Relaxed structures: Ba2InAlO5

In Ba2InAlO5, every In atom was replaced by Sc, Y or Tl. Each began in the structure of Ba2InAlO5, and the atoms and the lattice relaxed within its symmetry.

Ba2InAlO5 (Imma), relaxed in r2SCAN:
{"group": "Imma", "cell": {"a": 5.86, "b": 15.331, "c": 6.134}, "sites": [["Al", "4e", 0, 0.25, 0.9198], ["Ba", "8h", 0, 0.1199, 0.4862], ["In", "4a", 0, 0, 0], ["O", "4d", 0.25, 0.25, 0.75], ["O", "8g", 0.25, 0.0098, 0.75], ["O", "8h", 0, 0.1504, 0.0593]]}

Ba2ScAlO5 (Imma), relaxed in PBEsol:
{"group": "Imma", "cell": {"a": 5.801, "b": 15.066, "c": 6.014}, "sites": [["Al", "4e", 0, 0.25, 0.9239], ["Ba", "8h", 0, 0.1189, 0.4895], ["O", "4d", 0.25, 0.25, 0.75], ["O", "8g", 0.25, 0.0093, 0.75], ["O", "8h", 0, 0.1462, 0.0574], ["Sc", "4a", 0, 0, 0]]}

Ba2YAlO5 (Imma), relaxed in PBEsol:
{"group": "Imma", "cell": {"a": 5.971, "b": 15.243, "c": 6.259}, "sites": [["Al", "4e", 0, 0.25, 0.4212], ["Ba", "8h", 0, 0.1205, 0.987], ["O", "4c", 0.25, 0.25, 0.25], ["O", "8g", 0.25, 0.0148, 0.25], ["O", "8h", 0, 0.1513, 0.5656], ["Y", "4b", 0, 0, 0.5]]}

Ba2TlAlO5 (Imma), unstable to distortion according to a learned potential, relaxed in PBEsol:
{"group": "Imma", "cell": {"a": 5.878, "b": 15.511, "c": 6.248}, "sites": [["Al", "4e", 0, 0.25, 0.4209], ["Ba", "8h", 0, 0.1207, 0.9829], ["O", "4c", 0.25, 0.25, 0.25], ["O", "8g", 0.25, 0.0147, 0.25], ["O", "8h", 0, 0.1545, 0.5721], ["Tl", "4b", 0, 0, 0.5]]}

Ba2YAlO5 (Imma), held on the lattice of Ba2InAlO5, relaxed in r2SCAN:
{"group": "Imma", "cell": {"a": 5.86, "b": 15.332, "c": 6.135}, "sites": [["Al", "4e", 0, 0.25, 0.4237], ["Ba", "8h", 0, 0.1225, 0.9897], ["O", "4c", 0.25, 0.25, 0.25], ["O", "8g", 0.25, 0.0172, 0.25], ["O", "8h", 0, 0.152, 0.5661], ["Y", "4b", 0, 0, 0.5]]}

Ba2YAlO5 (Imma), held on the lattice of Ba2InAlO5, relaxed in PBEsol:
{"group": "Imma", "cell": {"a": 5.84, "b": 15.234, "c": 6.109}, "sites": [["Al", "4e", 0, 0.25, 0.4264], ["Ba", "8h", 0, 0.1223, 0.9915], ["O", "4c", 0.25, 0.25, 0.25], ["O", "8g", 0.25, 0.019, 0.25], ["O", "8h", 0, 0.1511, 0.5703], ["Y", "4b", 0, 0, 0.5]]}
